Computed properties of Ta4RhSi (I422)

This crystal was modelled from Ta4CoGa (I422) by replacing Co by Rh, then replacing Ga by Sn, then replacing Sn by Si.

How was it computed?
The DFT code relaxed the cell in PBEsol, with the DFT code's soft PAW datasets, plane waves to 420 eV, Gaussian smearing of 0.1 eV. A copy was also relaxed with the hybrid HSE06, the machine-learned potential MACE-MPA-0 and the hybrid HSE12s.

Computing times, on virtual CPUs of a shared AMD EPYC server
Method | k-points | One run
PBEsol | 10×10×10 | 46 s on 1 CPU
r2SCAN | 10×10×10 | 40 s on 1 CPU
HSE12s | 8×8×8 | 65 s on 6 CPUs
HSE06 | 8×8×8 | 50 s on 6 CPUs
MACE-MPA-0 | n/a | under 1 s on 1 CPU
PBEsol+DMFT (w2dynamics) | 10×10×10 | not given
One run is the wall time to compute the 6-atom cell from scratch, at fixed geometry with those k-points, plus any analysis of its bands, orbitals and charges, which differs between methods. DMFT's k-points and times are for primitive cells, which can have fewer atoms, and one run covers its bands and all the iterations of its loop.

HSE06 tends to make a metal's bands too wide and its moments too large, so a GGA is often nearer to measurement. HSE12s tends to make a metal's bands too wide and its moments too large, so a GGA is often nearer to measurement. HSE12s is a refit of the screened hybrid HSE06, with more exact exchange of half the range. The density of states is a broadened average over interpolated bands, and can be 20% or more from the value at the Fermi level itself.

What does the calculation predict?
Formation energy (eV/atom): PBEsol gives −0.452, HSE06 gives −0.559, MACE-MPA-0 gives −0.432
Volume per atom (Å³): PBEsol gives 16.32, HSE06 gives 16.53, MACE-MPA-0 gives 16.78, HSE12s gives 16.48
Bulk modulus (GPa): PBEsol gives 234, HSE06 gives 237, MACE-MPA-0 gives 259
Density of states at E_F (states/eV per atom): PBEsol gives 0.83, HSE06 gives 0.67, HSE12s gives 0.71
Shear modulus (GPa): PBEsol gives 91, HSE06 gives 92, MACE-MPA-0 gives 78
Debye temperature from elasticity (K): PBEsol gives 330, HSE06 gives 333, MACE-MPA-0 gives 308

It has no band gap in PBEsol, and the states at the Fermi level are mainly Ta d. It has none in HSE12s or HSE06 either. Dynamical mean-field theory (PBEsol+DMFT in w2dynamics; U = 4.5 eV and J = 0.67 eV on Rh d) describes the paramagnet at 600 K. Such results depend on U and J. The paramagnet is a Fermi liquid. It has a mass enhancement of 1.0 and no large unscreened d moment.

What is known of its stability?
At 0 K, PBEsol finds no imaginary vibration at the zone centre.

Where are the atoms?
The crystal is tetragonal (I422). Its primitive cell in POSCAR format:
Ta4RhSi
1.0
-3.1149 3.1149 2.523
3.1149 -3.1149 2.523
3.1149 3.1149 -2.523
Rh Si Ta
1 1 4
Direct
0 0 0
0.5 0.5 0
0.9071 0.4071 0.8142
0.4071 0.5929 0.5
0.5929 0.0929 0.1858
0.0929 0.9071 0.5